Crystal record: Mg3HfTi2Pd6 (Cmmm)

Mg3HfTi2Pd6 was built from MgHfPd2 (P4/mmm) by replacing 66.7% of the Hf by Ti in an ordered pattern.

How was it computed?
Our DFT code relaxed the cell in PBEsol, with our DFT code's soft PAW datasets, plane waves to 420 eV, Gaussian smearing of 0.1 eV. A copy was also relaxed with the hybrid HSE06 (our DFT code), the machine-learned potential MACE-MPA-0 and r2SCAN-L (VASP).

Computing times, on virtual CPUs of a shared AMD EPYC server
Method | k-points | One run
PBEsol (our DFT code) | 7×5×7 | 65 s on 1 CPU
r2SCAN-L (VASP) | 7×5×7 | not given
r2SCAN (our DFT code) | 7×5×7 | 75 s on 1 CPU
HSE06 (our DFT code) | 7×5×7 | 68 s on 12 CPUs
MACE-MPA-0 | n/a | under 1 s on 1 CPU
One run is the wall time to compute the 12-atom cell from scratch, at fixed geometry with those k-points, plus any analysis of its bands, orbitals and charges, which differs between methods.

PBEsol: This metal's shear constants change too much with the k-mesh or smearing to give. HSE06 tends to make a metal's bands too wide and its moments too large, so a GGA is often nearer to measurement. r2SCAN-L is an orbital-free form of r2SCAN, which takes the density's Laplacian in place of the kinetic energy density. The density of states is a broadened average over interpolated bands, and can be 20% or more from the value at the Fermi level itself.

Where are the atoms?
Orthorhombic, Cmmm (No. 65), with a = 4.432 Å, b = 13.287 Å, c = 6.581 Å
Mg 4i (0, 0.3340, 0), 2a (0, 0, 0)
Pd 8n (0, 0.1698, 0.264), 4l (0, 1/2, 0.260)
Ti 4j (0, 0.3311, 1/2)
Hf 2d (0, 0, 1/2)

What does the calculation predict?
Property | Method and value
Formation energy (eV/atom) | PBEsol gives −0.639, HSE06 gives −0.763, MACE-MPA-0 gives −0.670, r2SCAN-L gives −0.599
Volume per atom (Å³) | PBEsol gives 16.15, HSE06 gives 16.57, MACE-MPA-0 gives 16.69, r2SCAN-L gives 16.58
Bulk modulus (GPa) | MACE-MPA-0 gives 85
Density of states within 0.4 eV of E_F (states/eV per atom) | PBEsol gives 0.86, HSE06 gives 0.51, r2SCAN-L gives 0.84

It has no band gap in PBEsol. It has none in HSE06 either.

What is known of its stability?
At 0 K, MACE-MPA-0 finds no imaginary vibration in a supercell of 48 atoms.